Relaxed structures: Sc2RuAl3

Films of Sc2RuAl3 with (10-10) faces were cut to different thicknesses. Each has the bulk's composition, and bare surfaces. The in-plane lattice was held at the bulk's, and all atoms relaxed.

Sc2RuAl3 (P63/mmc), relaxed in r2SCAN:
{"group": "P6_3/mmc", "cell": {"a": 5.276, "c": 8.537}, "sites": [["Al", "6h", 0.1647, 0.3294, 0.75], ["Ru", "2a", 0, 0, 0], ["Sc", "4f", "1/3", "2/3", 0.0551]]}

Sc2RuAl3 (P63/mmc), relaxed in PBEsol:
{"group": "P6_3/mmc", "cell": {"a": 5.257, "c": 8.47}, "sites": [["Al", "6h", 0.1651, 0.3302, 0.75], ["Ru", "2a", 0, 0, 0], ["Sc", "4f", "1/3", "2/3", 0.0548]]}

The (10-10) surface of Sc2RuAl3 (P63/mmc), 4.6 Å film, relaxed in r2SCAN:
12
Lattice="5.2759 0 0 0 8.5371 0 0 0 16.0353" pbc="T T F"
Al 2.638 2.134 6.421
Sc 0 0.487 6.631
Sc 0 3.781 6.631
Al 1.324 6.403 7.309
Al 3.952 6.403 7.309
Ru 2.638 0 8.018
Ru 2.638 4.269 8.018
Al 1.324 2.134 8.726
Al 3.952 2.134 8.726
Sc 0 4.756 9.404
Sc 0 8.05 9.404
Al 2.638 6.403 9.614

The (10-10) surface of Sc2RuAl3 (P63/mmc), 4.6 Å film, relaxed in PBEsol:
12
Lattice="5.2573 0 0 0 8.4698 0 0 0 16.0353" pbc="T T F"
Al 2.629 2.117 6.43
Sc 0 0.492 6.65
Sc 0 3.743 6.65
Al 1.315 6.352 7.286
Al 3.943 6.352 7.286
Ru 2.629 0 8.018
Ru 2.629 4.235 8.018
Al 1.315 2.117 8.749
Al 3.943 2.117 8.749
Sc 0 4.727 9.385
Sc 0 7.977 9.385
Al 2.629 6.352 9.605

The (10-10) surface of Sc2RuAl3 (P63/mmc), 9.1 Å film, relaxed in r2SCAN:
24
Lattice="5.2759 0 0 0 8.5371 0 0 0 20.5883" pbc="T T F"
Al 2.638 2.134 6.43
Sc 0 0.478 6.631
Sc 0 3.79 6.631
Al 1.321 6.403 7.222
Al 3.954 6.403 7.222
Ru 2.638 4.292 8.03
Ru 2.638 8.514 8.03
Al 1.329 2.134 8.733
Al 3.947 2.134 8.733
Al 2.638 6.403 9.504
Sc 0 4.73 9.598
Sc 0 8.076 9.598
Sc 2.638 0.461 10.991
Sc 2.638 3.807 10.991
Al 0 2.134 11.084
Al 1.309 6.403 11.855
Al 3.967 6.403 11.855
Ru 0 0.023 12.559
Ru 0 4.245 12.559
Al 1.317 2.134 13.367
Al 3.959 2.134 13.367
Sc 2.638 4.747 13.957
Sc 2.638 8.059 13.957
Al 0 6.403 14.159

The (10-10) surface of Sc2RuAl3 (P63/mmc), 9.1 Å film, relaxed in PBEsol:
24
Lattice="5.2573 0 0 0 8.4698 0 0 0 20.5883" pbc="T T F"
Al 2.629 2.117 6.437
Sc 0 0.478 6.654
Sc 0 3.757 6.654
Al 1.314 6.352 7.216
Al 3.944 6.352 7.216
Ru 2.629 4.255 8.036
Ru 2.629 8.45 8.036
Al 1.323 2.117 8.748
Al 3.935 2.117 8.748
Al 2.629 6.352 9.504
Sc 0 4.689 9.598
Sc 0 8.015 9.598
Sc 2.629 0.455 10.99
Sc 2.629 3.78 10.99
Al 0 2.117 11.085
Al 1.306 6.352 11.841
Al 3.951 6.352 11.841
Ru 0 0.02 12.552
Ru 0 4.215 12.552
Al 1.315 2.117 13.373
Al 3.942 2.117 13.373
Sc 2.629 4.713 13.934
Sc 2.629 7.992 13.934
Al 0 6.352 14.151

The (10-10) surface of Sc2RuAl3 (P63/mmc), 13.7 Å film, relaxed in r2SCAN:
36
Lattice="5.2759 0 0 0 8.5371 0 0 0 25.1413" pbc="T T F"
Al 2.638 2.134 6.43
Sc 0 0.481 6.63
Sc 0 3.788 6.63
Al 1.323 6.403 7.217
Al 3.953 6.403 7.217
Ru 2.638 4.289 8.013
Ru 2.638 8.516 8.013
Al 1.334 2.134 8.737
Al 3.942 2.134 8.737
Al 2.638 6.403 9.497
Sc 0 4.734 9.575
Sc 0 8.072 9.575
Sc 2.638 0.468 11.035
Sc 2.638 3.8 11.035
Al 0 2.134 11.062
Al 1.31 6.403 11.83
Al 3.966 6.403 11.83
Ru 0 0 12.571
Ru 0 4.269 12.571
Al 1.31 2.134 13.312
Al 3.966 2.134 13.312
Sc 2.638 4.737 14.107
Al 0 6.403 14.079
Sc 2.638 8.069 14.107
Sc 0 0.465 15.566
Al 2.638 2.134 15.644
Sc 0 3.803 15.566
Al 1.334 6.403 16.404
Al 3.942 6.403 16.404
Ru 2.638 0.021 17.128
Ru 2.638 4.248 17.128
Al 1.323 2.134 17.925
Al 3.953 2.134 17.925
Sc 0 4.749 18.511
Sc 0 8.056 18.511
Al 2.638 6.403 18.711

The (10-10) surface of Sc2RuAl3 (P63/mmc), 13.7 Å film, relaxed in PBEsol:
36
Lattice="5.2573 0 0 0 8.4698 0 0 0 25.1413" pbc="T T F"
Al 2.629 2.117 6.443
Sc 0 0.48 6.66
Sc 0 3.755 6.66
Al 1.315 6.352 7.219
Al 3.942 6.352 7.219
Ru 2.629 4.253 8.03
Ru 2.629 8.452 8.03
Al 1.327 2.117 8.756
Al 3.93 2.117 8.756
Al 2.629 6.352 9.506
Sc 0 4.694 9.583
Sc 0 8.011 9.583
Sc 2.629 0.46 11.041
Sc 2.629 3.775 11.041
Al 0 2.117 11.066
Al 1.307 6.352 11.827
Al 3.95 6.352 11.827
Ru 0 0 12.571
Ru 0 4.235 12.571
Al 1.307 2.117 13.315
Al 3.95 2.117 13.315
Sc 2.629 4.695 14.1
Al 0 6.352 14.075
Sc 2.629 8.009 14.1
Sc 0 0.459 15.558
Al 2.629 2.117 15.636
Sc 0 3.776 15.558
Al 1.327 6.352 16.385
Al 3.93 6.352 16.385
Ru 2.629 0.018 17.111
Ru 2.629 4.217 17.111
Al 1.315 2.117 17.922
Al 3.942 2.117 17.922
Sc 0 4.715 18.481
Sc 0 7.99 18.481
Al 2.629 6.352 18.699
